Relaxed structures: LaZnGa3

In LaZnGa3, every Ga atom was replaced by Al, Si or Ge. Each began in the structure of LaZnGa3, and the atoms and the lattice relaxed within its symmetry.

LaZnGa3 (I-4m2), relaxed in LDA (VASP):
{"group": "I-4m2", "cell": {"a": 4.26, "c": 10.29}, "sites": [["Ga", "2d", 0, 0.5, 0.75], ["Ga", "4e", 0, 0, 0.3819], ["La", "2a", 0, 0, 0], ["Zn", "2c", 0, 0.5, 0.25]]}

LaZnGa3 (I-4m2), relaxed in HSE06 (our DFT code):
{"group": "I-4m2", "cell": {"a": 4.341, "c": 10.624}, "sites": [["Ga", "2d", 0, 0.5, 0.75], ["Ga", "4e", 0, 0, 0.3832], ["La", "2a", 0, 0, 0], ["Zn", "2c", 0, 0.5, 0.25]]}

LaZnAl3 (I-4m2), relaxed in LDA (VASP):
{"group": "I-4m2", "cell": {"a": 4.265, "c": 10.82}, "sites": [["Al", "2d", 0, 0.5, 0.75], ["Al", "4e", 0, 0, 0.3837], ["La", "2a", 0, 0, 0], ["Zn", "2c", 0, 0.5, 0.25]]}

LaZnAl3 (I-4m2), relaxed in BEEF-vdW (VASP):
{"group": "I-4m2", "cell": {"a": 4.369, "c": 10.961}, "sites": [["Al", "2d", 0, 0.5, 0.75], ["Al", "4e", 0, 0, 0.3836], ["La", "2a", 0, 0, 0], ["Zn", "2c", 0, 0.5, 0.25]]}

LaZnAl3 (I-4m2), relaxed in r2SCAN (our DFT code):
{"group": "I-4m2", "cell": {"a": 4.348, "c": 10.924}, "sites": [["Al", "2d", 0, 0.5, 0.75], ["Al", "4e", 0, 0, 0.3829], ["La", "2a", 0, 0, 0], ["Zn", "2c", 0, 0.5, 0.25]]}

LaZnAl3 (I-4m2), relaxed in HSE06 (our DFT code):
{"group": "I-4m2", "cell": {"a": 4.352, "c": 10.964}, "sites": [["Al", "2d", 0, 0.5, 0.75], ["Al", "4e", 0, 0, 0.3838], ["La", "2a", 0, 0, 0], ["Zn", "2c", 0, 0.5, 0.25]]}

LaZnSi3 (I-4m2), unstable to distortion according to a learned potential, relaxed in BEEF-vdW (VASP):
{"group": "I-4m2", "cell": {"a": 4.577, "c": 9.117}, "sites": [["La", "2a", 0, 0, 0], ["Si", "2d", 0, 0.5, 0.75], ["Si", "4e", 0, 0, 0.366], ["Zn", "2c", 0, 0.5, 0.25]]}

LaZnSi3 (I-4m2), unstable to distortion according to a learned potential, relaxed in r2SCAN (our DFT code):
{"group": "I-4m2", "cell": {"a": 4.557, "c": 9.126}, "sites": [["La", "2a", 0, 0, 0], ["Si", "2d", 0, 0.5, 0.75], ["Si", "4e", 0, 0, 0.365], ["Zn", "2c", 0, 0.5, 0.25]]}

LaZnSi3 (I-4m2), unstable to distortion according to a learned potential, relaxed in HSE06 (our DFT code):
{"group": "I-4m2", "cell": {"a": 4.637, "c": 8.848}, "sites": [["La", "2a", 0, 0, 0], ["Si", "2d", 0, 0.5, 0.75], ["Si", "4e", 0, 0, 0.3641], ["Zn", "2c", 0, 0.5, 0.25]]}

LaZnSi3 (I-4m2), unstable to distortion according to a learned potential, relaxed in LDA (CP2K):
{"group": "I-4m2", "cell": {"a": 4.488, "c": 9.024}, "sites": [["La", "2a", 0, 0, 0], ["Si", "2d", 0, 0.5, 0.75], ["Si", "4e", 0, 0, 0.3659], ["Zn", "2c", 0, 0.5, 0.25]]}

LaZnGe3 (I-4m2), unstable to distortion according to a learned potential, relaxed in BEEF-vdW (VASP):
{"group": "I-4m2", "cell": {"a": 4.419, "c": 11.253}, "sites": [["Ge", "2d", 0, 0.5, 0.75], ["Ge", "4e", 0, 0, 0.3834], ["La", "2a", 0, 0, 0], ["Zn", "2c", 0, 0.5, 0.25]]}

LaZnGe3 (I-4m2), unstable to distortion according to a learned potential, relaxed in r2SCAN (our DFT code):
{"group": "I-4m2", "cell": {"a": 4.389, "c": 10.998}, "sites": [["Ge", "2d", 0, 0.5, 0.75], ["Ge", "4e", 0, 0, 0.3799], ["La", "2a", 0, 0, 0], ["Zn", "2c", 0, 0.5, 0.25]]}

LaZnGe3 (I-4m2), unstable to distortion according to a learned potential, relaxed in HSE06 (our DFT code):
{"group": "I-4m2", "cell": {"a": 4.445, "c": 10.802}, "sites": [["Ge", "2d", 0, 0.5, 0.75], ["Ge", "4e", 0, 0, 0.3784], ["La", "2a", 0, 0, 0], ["Zn", "2c", 0, 0.5, 0.25]]}

LaZnGe3 (I-4m2), unstable to distortion according to a learned potential, relaxed in LDA (CP2K):
{"group": "I-4m2", "cell": {"a": 4.311, "c": 10.837}, "sites": [["Ge", "2d", 0, 0.5, 0.75], ["Ge", "4e", 0, 0, 0.3818], ["La", "2a", 0, 0, 0], ["Zn", "2c", 0, 0.5, 0.25]]}

LaZnAl3 (I-4m2), held on the lattice of LaZnGa3, relaxed in PBEsol (our DFT code):
{"group": "I-4m2", "cell": {"a": 4.301, "c": 10.416}, "sites": [["Al", "2d", 0, 0.5, 0.75], ["Al", "4e", 0, 0, 0.3816], ["La", "2a", 0, 0, 0], ["Zn", "2c", 0, 0.5, 0.25]]}

LaZnAl3 (I-4m2), held on the lattice of LaZnGa3, relaxed in BEEF-vdW (VASP):
{"group": "I-4m2", "cell": {"a": 4.41, "c": 10.621}, "sites": [["Al", "2d", 0, 0.5, 0.75], ["Al", "4e", 0, 0, 0.3816], ["La", "2a", 0, 0, 0], ["Zn", "2c", 0, 0.5, 0.25]]}

LaZnAl3 (I-4m2), held on the lattice of LaZnGa3, relaxed in r2SCAN (our DFT code):
{"group": "I-4m2", "cell": {"a": 4.347, "c": 10.48}, "sites": [["Al", "2d", 0, 0.5, 0.75], ["Al", "4e", 0, 0, 0.3811], ["La", "2a", 0, 0, 0], ["Zn", "2c", 0, 0.5, 0.25]]}

LaZnAl3 (I-4m2), held on the lattice of LaZnGa3, relaxed in HSE06 (our DFT code):
{"group": "I-4m2", "cell": {"a": 4.341, "c": 10.623}, "sites": [["Al", "2d", 0, 0.5, 0.75], ["Al", "4e", 0, 0, 0.3825], ["La", "2a", 0, 0, 0], ["Zn", "2c", 0, 0.5, 0.25]]}

LaZnAl3 (I-4m2), held on the lattice of LaZnGa3, relaxed in LDA (CP2K):
{"group": "I-4m2", "cell": {"a": 4.258, "c": 10.368}, "sites": [["Al", "2d", 0, 0.5, 0.75], ["Al", "4e", 0, 0, 0.3819], ["La", "2a", 0, 0, 0], ["Zn", "2c", 0, 0.5, 0.25]]}
